Computed properties of SrMg2Lu (P4/mmm)

This crystal was modelled from SrMg2Y (P4/mmm) by replacing Y by Lu.

Structure relaxed by PBEsol in our DFT code. Relaxed separately: r2SCAN (our DFT code).

Computing times, on virtual CPUs of a shared AMD EPYC server
Method | k-points | One run
PBEsol (our DFT code) | 9×9×5 | 23 s on 1 CPU
r2SCAN (our DFT code) | 9×9×5 | 32 s on 1 CPU
HSE06 (our DFT code) | 7×7×4 | 39 s on 2 CPUs
One run is the wall time to compute the 4-atom cell from scratch, at fixed geometry with those k-points, plus any analysis of its bands, orbitals and charges, which differs between methods.

The plasma energy is the unscreened one, from the bands' slopes on the Fermi surface, which was sampled on a fine grid of its own, and not on the k-mesh. It is not the plasmon's energy, which is shifted by transitions between bands. Among metals that have been measured, Drude fits to optical data mostly come within 10% of such values for simple and noble metals. They are up to about 40% lower for transition metals and their compounds, and lower still for strongly correlated ones. The mean over directions is a root mean square. The product ρλ of resistivity and mean free path follows from the Fermi surface alone, which was sampled on a fine grid of its own, and not on the k-mesh. It assumes one mean free path λ for all electrons, and gives neither ρ nor λ by itself. The smaller it is, the less resistivity a thin film's or wire's surfaces add. As a guide to real films it is rough: among metals that have been measured, fits to resistivity against thickness match it for some, and are larger for most, at times tenfold. The mean over directions is a harmonic one, and can be far from the value in any one direction: here the values in the basal plane and along c differ by a factor of up to 1.8.

The crystal is tetragonal (P4/mmm). Its primitive cell in POSCAR format:
SrMg2Lu
1.0
3.8574 0 0
0 3.8574 0
0 0 7.9438
Mg Sr Lu
2 1 1
Direct
0.5 0.5 0.285
0.5 0.5 0.715
0 0 0
0 0 0.5

Property | Method and value
Formation energy (eV/atom) | PBEsol gives −0.005, r2SCAN gives −0.018
Volume per atom (Å³) | PBEsol gives 29.55, r2SCAN gives 30.74
Drude plasma energy (mean over directions), in eV | PBEsol gives 3.77, r2SCAN gives 4.02
Resistivity times mean free path, ρλ (mean over directions), in 10⁻¹⁶ Ω m² | PBEsol gives 12.8, r2SCAN gives 14.3

It has no band gap in PBEsol. It has none in HSE06 either.

At 0 K, PBEsol finds an imaginary vibration in a supercell of 288 atoms, which may only come from too few k-points, though PBEsol in the program VASP finds no imaginary vibration at the zone centre.